Relaxed structures: Sn3AsTe2

The outermost plane of Sn on both faces of a (110) film of Sn3AsTe2 was replaced by Ti, Hf or Pb. The film has 24 atoms in its cell. They relaxed, at the in-plane lattice that an earlier step gave it.

A (110) film of Sn3AsTe2, about 12 Å thick (on the ordered crystal's own axes), relaxed in PBEsol:
24
Lattice="6.0615 0 0 -3.0308 9.2443 0 0 0 22.0867" pbc="T T F"
Te 3.031 3.095 6.283
Te 0 6.149 6.283
As 0 0 6.623
Sn 0 2.861 6.621
Sn 3.031 6.383 6.621
Sn 3.031 0 6.824
Sn 3.031 2.865 9.297
Sn 0 6.379 9.297
Sn 0 0 9.399
Te 0 3.146 9.55
Te 3.031 6.098 9.55
As 3.031 0 9.569
As 0 0 12.517
Te 3.031 3.146 12.537
Te 0 6.098 12.537
Sn 3.031 0 12.688
Sn 0 2.865 12.79
Sn 3.031 6.379 12.79
Sn 0 0 15.262
As 3.031 0 15.464
Sn 3.031 2.861 15.466
Sn 0 6.383 15.466
Te 0 3.095 15.804
Te 3.031 6.149 15.804

A (110) film of Sn3AsTe2, about 12 Å thick (on the ordered crystal's own axes), with Ti for the outermost Sn, spin-polarized, relaxed in PBEsol:
24
Lattice="6.0615 0 0 -3.0308 9.2443 0 0 0 22.5262" pbc="T T F"
Te 3.031 3.359 6.61
Te 0 5.885 6.61
As 0 0 6.771
Ti 0 2.635 6.934
Ti 3.031 6.609 6.934
Sn 3.031 0 7.003
Sn 3.031 2.837 9.531
Sn 0 6.407 9.531
Sn 0 0 9.595
Te 0 3.106 9.578
Te 3.031 6.138 9.578
As 3.031 0 9.732
As 0 0 12.794
Sn 3.031 0 12.931
Te 3.031 3.106 12.948
Te 0 6.138 12.948
Sn 0 2.837 12.995
Sn 3.031 6.407 12.995
Sn 0 0 15.523
Ti 3.031 2.635 15.592
Ti 0 6.609 15.592
As 3.031 0 15.755
Te 0 3.359 15.916
Te 3.031 5.885 15.916

A (110) film of Sn3AsTe2, about 12 Å thick (on the ordered crystal's own axes), with Hf for the outermost Sn, relaxed in PBEsol:
24
Lattice="6.0615 0 0 -3.0308 9.2443 0 0 0 22.5262" pbc="T T F"
Te 3.031 3.613 6.213
Te 0 5.631 6.213
As 0 0 6.667
Hf 0 2.719 6.815
Hf 3.031 6.525 6.815
Sn 3.031 0 7.163
Sn 3.031 2.609 9.179
Sn 0 6.636 9.179
Te 0 3.162 9.485
Te 3.031 6.082 9.485
Sn 0 0 9.57
As 3.031 0 9.977
As 0 0 12.549
Sn 3.031 0 12.956
Te 3.031 3.162 13.041
Te 0 6.082 13.041
Sn 0 2.609 13.347
Sn 3.031 6.636 13.347
Sn 0 0 15.363
Hf 3.031 2.719 15.711
Hf 0 6.525 15.711
As 3.031 0 15.859
Te 0 3.613 16.313
Te 3.031 5.631 16.313

A (110) film of Sn3AsTe2, about 12 Å thick (on the ordered crystal's own axes), with Pb for the outermost Sn, relaxed in PBEsol:
24
Lattice="6.0615 0 0 -3.0308 9.2443 0 0 0 22.5262" pbc="T T F"
Te 3.031 3.043 6.446
Te 0 6.202 6.446
Pb 0 2.909 6.78
Pb 3.031 6.335 6.78
As 0 0 6.878
Sn 3.031 0 7.05
Sn 3.031 2.874 9.49
Sn 0 6.37 9.49
Sn 0 0 9.627
As 3.031 0 9.791
Te 0 3.155 9.807
Te 3.031 6.089 9.807
As 0 0 12.735
Te 3.031 3.155 12.719
Te 0 6.089 12.719
Sn 3.031 0 12.899
Sn 0 2.874 13.036
Sn 3.031 6.37 13.036
Sn 0 0 15.476
As 3.031 0 15.648
Pb 3.031 2.909 15.746
Pb 0 6.335 15.746
Te 0 3.043 16.08
Te 3.031 6.202 16.08
